Relaxed structures: MgGeN2

In MgGeN2, every Ge atom was replaced by Si or Sn. Each began in the structure of MgGeN2, and the atoms and the lattice relaxed within its symmetry.

MgSnN2 (P3m1), relaxed in PBEsol (ABINIT):
{"group": "P3m1", "cell": {"a": 3.426, "c": 5.553}, "sites": [["Mg", "1a", 0, 0, 0.9844], ["N", "1a", 0, 0, 0.3707], ["N", "1b", "1/3", "2/3", 0.8774], ["Sn", "1b", "1/3", "2/3", 0.5175]]}
